Computed properties of GeBi2Se2Te2 (R3m)

The starting structure is that of GeSb2Te4 (R3m), with Sb replaced by Bi and half of the Te replaced by Se in one ordered arrangement.

rev-vdW-DF2: plane-wave DFT (VASP), gave the structure

Computing times, on virtual CPUs of a shared server
Method | k-points | One run
rev-vdW-DF2 (VASP) | 7×7×7 | 2.2 min on 6 CPUs
r2SCAN+rVV10 (VASP) | 7×7×7 | 7 min on 1 CPU
One run is the wall time to compute the 7-atom cell from scratch, at fixed geometry with those k-points, plus any analysis of its bands, orbitals and charges, which differs between methods.

Spin-orbit coupling is left out of the properties listed below, though the crystal holds Bi and Te.

Property | rev-vdW-DF2
Band gap (eV) | 0.23
Formation energy (eV/atom) | −0.260
Volume per atom (Å³) | 29.87

The rev-vdW-DF2 gap is so narrow that the bands may be crossed or inverted.

The crystal is trigonal (R3m). Its primitive cell in POSCAR format:
GeBi2Se2Te2
1.0
2.1152 3.6636 0
-2.1152 3.6636 0
0 -2.4424 13.4924
Ge Se Te Bi
1 2 2 2
Direct
0.5676 0.5676 0.7027
0.1333 0.1333 0.3998
0.7145 0.7145 0.1435
0.8655 0.8655 0.5966
0.2892 0.2892 0.8677
0.4285 0.4285 0.2856
0.0014 0.0014 0.0042

Ge has 6 Te at 2.83 to 3.30 Å.